Relaxed structures: Cu2O

In Cu2O, one Cu atom in 16 was replaced by Sb or Te. All runs used one cell of 24 atoms, in which the atoms and the lattice relaxed.

Sb substituting for Cu in Cu2O (Pn-3m), 1 in 16, spin-polarized, relaxed in r2SCAN:
{"group": "R-3m", "cell": {"a": 11.805, "c": 7.986}, "sites": [["Cu", "9d", 0, 0.5, 0.5], ["Cu", "18g", 0, 0.2439, 0.5], ["Cu", "18h", 0.084, 0.168, 0.1359], ["O", "6c", 0, 0, 0.2184], ["O", "18h", 0.0051, 0.5026, 0.2686], ["Sb", "3b", 0, 0, 0.5]]}

Sb substituting for Cu in Cu2O (Pn-3m), 1 in 16, spin-polarized, relaxed in PBEsol (doubtful):
{"group": "R-3m", "cell": {"a": 11.597, "c": 8.096}, "sites": [["Cu", "9d", 0, 0.5, 0.5], ["Cu", "18g", 0, 0.2435, 0.5], ["Cu", "18h", 0.0836, 0.1671, 0.1341], ["O", "6c", 0, 0, 0.2251], ["O", "18h", 0.0055, 0.5028, 0.2727], ["Sb", "3b", 0, 0, 0.5]]}

Te substituting for Cu in Cu2O (Pn-3m), 1 in 16, relaxed in r2SCAN:
{"group": "R-3m", "cell": {"a": 11.955, "c": 7.792}, "sites": [["Cu", "9d", 0, 0.5, 0.5], ["Cu", "18g", 0, 0.2484, 0.5], ["Cu", "18h", 0.0838, 0.1676, 0.136], ["O", "6c", 0, 0, 0.2167], ["O", "18h", 0.0039, 0.5019, 0.2627], ["Te", "3b", 0, 0, 0.5]]}

Te substituting for Cu in Cu2O (Pn-3m), 1 in 16, relaxed in PBEsol:
{"group": "R-3m", "cell": {"a": 11.798, "c": 7.856}, "sites": [["Cu", "9d", 0, 0.5, 0.5], ["Cu", "18g", 0, 0.2481, 0.5], ["Cu", "18h", 0.0837, 0.1675, 0.1356], ["O", "6c", 0, 0, 0.2206], ["O", "18h", 0.0045, 0.5022, 0.2659], ["Te", "3b", 0, 0, 0.5]]}
